Relaxed structures: HfTaV2Ge2

In HfTaV2Ge2, every V atom was replaced by Zr, Mo or W. Each began in the structure of HfTaV2Ge2, and the atoms and the lattice relaxed within its symmetry.

HfTaV2Ge2 (P4mm), relaxed in PBEsol (our DFT code):
{"group": "P4mm", "cell": {"a": 3.605, "c": 7.129}, "sites": [["Ge", "1a", 0, 0, 0.3796], ["Ge", "1b", 0.5, 0.5, 0.8866], ["Hf", "1a", 0, 0, 0.9996], ["Ta", "1b", 0.5, 0.5, 0.2719], ["V", "2c", 0, 0.5, 0.6324]]}

HfTaV2Ge2 (P4mm), relaxed in vdW-DF-cx (Quantum ESPRESSO):
{"group": "P4mm", "cell": {"a": 3.603, "c": 7.128}, "sites": [["Ge", "1a", 0, 0, 0.3791], ["Ge", "1b", 0.5, 0.5, 0.8871], ["Hf", "1a", 0, 0, 0.9997], ["Ta", "1b", 0.5, 0.5, 0.2716], ["V", "2c", 0, 0.5, 0.6325]]}

HfTaV2Ge2 (P4mm), relaxed in LAK (VASP):
{"group": "P4mm", "cell": {"a": 3.67, "c": 7.252}, "sites": [["Ge", "1a", 0, 0, 0.3798], ["Ge", "1b", 0.5, 0.5, 0.886], ["Hf", "1a", 0, 0, 0.9999], ["Ta", "1b", 0.5, 0.5, 0.2705], ["V", "2c", 0, 0.5, 0.6331]]}

HfTaV2Ge2 (P4mm), relaxed in MS-B86bl (VASP):
{"group": "P4mm", "cell": {"a": 3.621, "c": 7.17}, "sites": [["Ge", "1a", 0, 0, 0.3803], ["Ge", "1b", 0.5, 0.5, 0.886], ["Hf", "1a", 0, 0, 0.0009], ["Ta", "1b", 0.5, 0.5, 0.271], ["V", "2c", 0, 0.5, 0.6321]]}

HfTaV2Ge2 (P4mm), relaxed in HSE06 (our DFT code):
{"group": "P4mm", "cell": {"a": 3.618, "c": 7.179}, "sites": [["Ge", "1a", 0, 0, 0.3812], ["Ge", "1b", 0.5, 0.5, 0.8841], ["Hf", "1a", 0, 0, 0.0017], ["Ta", "1b", 0.5, 0.5, 0.2706], ["V", "2c", 0, 0.5, 0.6323]]}

HfTaV2Ge2 (P4mm), relaxed in LDA (SIESTA):
{"group": "P4mm", "cell": {"a": 3.579, "c": 7.09}, "sites": [["Ge", "1a", 0, 0, 0.3782], ["Ge", "1b", 0.5, 0.5, 0.888], ["Hf", "1a", 0, 0, 0.9991], ["Ta", "1b", 0.5, 0.5, 0.2722], ["V", "2c", 0, 0.5, 0.6324]]}

HfTaZr2Ge2 (P4mm), relaxed in PBEsol (our DFT code):
{"group": "P4mm", "cell": {"a": 3.817, "c": 7.582}, "sites": [["Ge", "1a", 0, 0, 0.3569], ["Ge", "1b", 0.5, 0.5, 0.9119], ["Hf", "1a", 0, 0, 0.0042], ["Ta", "1b", 0.5, 0.5, 0.2659], ["Zr", "2c", 0, 0.5, 0.6317]]}

HfTaZr2Ge2 (P4mm), relaxed in LAK (VASP):
{"group": "P4mm", "cell": {"a": 3.914, "c": 7.675}, "sites": [["Ge", "1a", 0, 0, 0.3578], ["Ge", "1b", 0.5, 0.5, 0.9108], ["Hf", "1a", 0, 0, 0.0038], ["Ta", "1b", 0.5, 0.5, 0.2672], ["Zr", "2c", 0, 0.5, 0.6314]]}

HfTaZr2Ge2 (P4mm), relaxed in MS-B86bl (VASP):
{"group": "P4mm", "cell": {"a": 3.842, "c": 7.61}, "sites": [["Ge", "1a", 0, 0, 0.3561], ["Ge", "1b", 0.5, 0.5, 0.9118], ["Hf", "1a", 0, 0, 0.0047], ["Ta", "1b", 0.5, 0.5, 0.2662], ["Zr", "2c", 0, 0.5, 0.6318]]}

HfTaZr2Ge2 (P4mm), relaxed in HSE06 (our DFT code):
{"group": "P4mm", "cell": {"a": 3.857, "c": 7.596}, "sites": [["Ge", "1a", 0, 0, 0.3584], ["Ge", "1b", 0.5, 0.5, 0.9101], ["Hf", "1a", 0, 0, 0.0042], ["Ta", "1b", 0.5, 0.5, 0.2675], ["Zr", "2c", 0, 0.5, 0.631]]}

HfTaZr2Ge2 (P4mm), relaxed in LDA (SIESTA):
{"group": "P4mm", "cell": {"a": 3.793, "c": 7.529}, "sites": [["Ge", "1a", 0, 0, 0.3553], ["Ge", "1b", 0.5, 0.5, 0.9135], ["Hf", "1a", 0, 0, 0.0033], ["Ta", "1b", 0.5, 0.5, 0.2669], ["Zr", "2c", 0, 0.5, 0.6317]]}

HfTaMo2Ge2 (P4mm), unstable to distortion according to a learned potential, relaxed in PBEsol (our DFT code):
{"group": "P4mm", "cell": {"a": 3.713, "c": 7.133}, "sites": [["Ge", "1a", 0, 0, 0.3612], ["Ge", "1b", 0.5, 0.5, 0.9072], ["Hf", "1a", 0, 0, 0.9867], ["Mo", "2c", 0, 0.5, 0.6325], ["Ta", "1b", 0.5, 0.5, 0.2822]]}

HfTaMo2Ge2 (P4mm), unstable to distortion according to a learned potential, relaxed in LAK (VASP):
{"group": "P4mm", "cell": {"a": 3.787, "c": 7.236}, "sites": [["Ge", "1a", 0, 0, 0.3628], ["Ge", "1b", 0.5, 0.5, 0.9054], ["Hf", "1a", 0, 0, 0.9891], ["Mo", "2c", 0, 0.5, 0.6327], ["Ta", "1b", 0.5, 0.5, 0.2797]]}

HfTaMo2Ge2 (P4mm), unstable to distortion according to a learned potential, relaxed in MS-B86bl (VASP):
{"group": "P4mm", "cell": {"a": 3.734, "c": 7.145}, "sites": [["Ge", "1a", 0, 0, 0.3597], ["Ge", "1b", 0.5, 0.5, 0.9068], ["Hf", "1a", 0, 0, 0.987], ["Mo", "2c", 0, 0.5, 0.6329], ["Ta", "1b", 0.5, 0.5, 0.283]]}

HfTaMo2Ge2 (P4mm), unstable to distortion according to a learned potential, relaxed in HSE06 (our DFT code):
{"group": "P4mm", "cell": {"a": 3.732, "c": 7.14}, "sites": [["Ge", "1a", 0, 0, 0.363], ["Ge", "1b", 0.5, 0.5, 0.9047], ["Hf", "1a", 0, 0, 0.9887], ["Mo", "2c", 0, 0.5, 0.6324], ["Ta", "1b", 0.5, 0.5, 0.2811]]}

HfTaMo2Ge2 (P4mm), unstable to distortion according to a learned potential, relaxed in LDA (SIESTA):
{"group": "P4mm", "cell": {"a": 3.698, "c": 7.091}, "sites": [["Ge", "1a", 0, 0, 0.3586], ["Ge", "1b", 0.5, 0.5, 0.9097], ["Hf", "1a", 0, 0, 0.9855], ["Mo", "2c", 0, 0.5, 0.6324], ["Ta", "1b", 0.5, 0.5, 0.2838]]}

HfTaW2Ge2 (P4mm), unstable to distortion according to a learned potential, relaxed in PBEsol (our DFT code):
{"group": "P4mm", "cell": {"a": 3.739, "c": 7.105}, "sites": [["Ge", "1a", 0, 0, 0.3592], ["Ge", "1b", 0.5, 0.5, 0.9089], ["Hf", "1a", 0, 0, 0.985], ["Ta", "1b", 0.5, 0.5, 0.2849], ["W", "2c", 0, 0.5, 0.6322]]}

HfTaW2Ge2 (P4mm), unstable to distortion according to a learned potential, relaxed in vdW-DF-cx (Quantum ESPRESSO):
{"group": "P4mm", "cell": {"a": 3.74, "c": 7.094}, "sites": [["Ge", "1a", 0, 0, 0.3582], ["Ge", "1b", 0.5, 0.5, 0.9099], ["Hf", "1a", 0, 0, 0.9847], ["Ta", "1b", 0.5, 0.5, 0.2851], ["W", "2c", 0, 0.5, 0.6323]]}

HfTaW2Ge2 (P4mm), unstable to distortion according to a learned potential, relaxed in LAK (VASP):
{"group": "P4mm", "cell": {"a": 3.793, "c": 7.182}, "sites": [["Ge", "1a", 0, 0, 0.3621], ["Ge", "1b", 0.5, 0.5, 0.9055], ["Hf", "1a", 0, 0, 0.9869], ["Ta", "1b", 0.5, 0.5, 0.283], ["W", "2c", 0, 0.5, 0.6325]]}

HfTaW2Ge2 (P4mm), unstable to distortion according to a learned potential, relaxed in MS-B86bl (VASP):
{"group": "P4mm", "cell": {"a": 3.752, "c": 7.114}, "sites": [["Ge", "1a", 0, 0, 0.3591], ["Ge", "1b", 0.5, 0.5, 0.9082], ["Hf", "1a", 0, 0, 0.9848], ["Ta", "1b", 0.5, 0.5, 0.2855], ["W", "2c", 0, 0.5, 0.6324]]}

HfTaW2Ge2 (P4mm), unstable to distortion according to a learned potential, relaxed in HSE06 (our DFT code):
{"group": "P4mm", "cell": {"a": 3.759, "c": 7.115}, "sites": [["Ge", "1a", 0, 0, 0.3611], ["Ge", "1b", 0.5, 0.5, 0.9065], ["Hf", "1a", 0, 0, 0.9868], ["Ta", "1b", 0.5, 0.5, 0.2839], ["W", "2c", 0, 0.5, 0.632]]}

HfTaW2Ge2 (P4mm), unstable to distortion according to a learned potential, relaxed in LDA (SIESTA):
{"group": "P4mm", "cell": {"a": 3.723, "c": 7.06}, "sites": [["Ge", "1a", 0, 0, 0.3564], ["Ge", "1b", 0.5, 0.5, 0.9114], ["Hf", "1a", 0, 0, 0.9835], ["Ta", "1b", 0.5, 0.5, 0.2867], ["W", "2c", 0, 0.5, 0.6321]]}

HfTaW2Ge2 (P4mm), held on the lattice of HfTaV2Ge2, relaxed in r2SCAN (our DFT code):
{"group": "P4mm", "cell": {"a": 3.628, "c": 7.173}, "sites": [["Ge", "1a", 0, 0, 0.3591], ["Ge", "1b", 0.5, 0.5, 0.9088], ["Hf", "1a", 0, 0, 0.9893], ["Ta", "1b", 0.5, 0.5, 0.2796], ["W", "2c", 0, 0.5, 0.6328]]}

HfTaW2Ge2 (P4mm), held on the lattice of HfTaV2Ge2, relaxed in PBEsol (our DFT code):
{"group": "P4mm", "cell": {"a": 3.605, "c": 7.129}, "sites": [["Ge", "1a", 0, 0, 0.3586], ["Ge", "1b", 0.5, 0.5, 0.9093], ["Hf", "1a", 0, 0, 0.989], ["Ta", "1b", 0.5, 0.5, 0.2796], ["W", "2c", 0, 0.5, 0.6329]]}

HfTaW2Ge2 (P4mm), held on the lattice of HfTaV2Ge2, relaxed in LAK (VASP):
{"group": "P4mm", "cell": {"a": 3.67, "c": 7.253}, "sites": [["Ge", "1a", 0, 0, 0.3611], ["Ge", "1b", 0.5, 0.5, 0.9065], ["Hf", "1a", 0, 0, 0.9903], ["Ta", "1b", 0.5, 0.5, 0.2784], ["W", "2c", 0, 0.5, 0.6331]]}

HfTaW2Ge2 (P4mm), held on the lattice of HfTaV2Ge2, relaxed in MS-B86bl (VASP):
{"group": "P4mm", "cell": {"a": 3.621, "c": 7.17}, "sites": [["Ge", "1a", 0, 0, 0.3583], ["Ge", "1b", 0.5, 0.5, 0.9077], ["Hf", "1a", 0, 0, 0.9895], ["Ta", "1b", 0.5, 0.5, 0.2804], ["W", "2c", 0, 0.5, 0.6332]]}

HfTaW2Ge2 (P4mm), held on the lattice of HfTaV2Ge2, relaxed in HSE06 (our DFT code):
{"group": "P4mm", "cell": {"a": 3.618, "c": 7.179}, "sites": [["Ge", "1a", 0, 0, 0.3601], ["Ge", "1b", 0.5, 0.5, 0.9072], ["Hf", "1a", 0, 0, 0.9908], ["Ta", "1b", 0.5, 0.5, 0.2789], ["W", "2c", 0, 0.5, 0.6327]]}

HfTaW2Ge2 (P4mm), held on the lattice of HfTaV2Ge2, relaxed in LDA (SIESTA):
{"group": "P4mm", "cell": {"a": 3.579, "c": 7.09}, "sites": [["Ge", "1a", 0, 0, 0.3562], ["Ge", "1b", 0.5, 0.5, 0.9117], ["Hf", "1a", 0, 0, 0.9883], ["Ta", "1b", 0.5, 0.5, 0.2806], ["W", "2c", 0, 0.5, 0.6329]]}
